Relaxed structures: NiCu2

Films of NiCu2 with (100) faces were cut to different thicknesses. Each has the bulk's composition, and bare surfaces. Indices refer to the conventional cell of the ordered crystal (Immm). On the cubic axes of the simpler crystal in which Ni and Cu aren't told apart, (100) is of the type {110}. The in-plane lattice was held at the bulk's, and all atoms relaxed.

The (100) surface of NiCu2 (Immm), 3.7 Å film, spin-polarized, relaxed in PBEsol (VASP):
9
Lattice="7.4827 0 0 0 3.5251 0 0 0 15.4872" pbc="T T F"
Cu 1.239 1.763 6.536
Cu 6.243 1.763 6.536
Ni 3.741 1.763 6.616
Ni 0 0 7.744
Cu 2.485 0 7.744
Cu 4.998 0 7.744
Ni 3.741 1.763 8.871
Cu 1.239 1.763 8.951
Cu 6.243 1.763 8.951
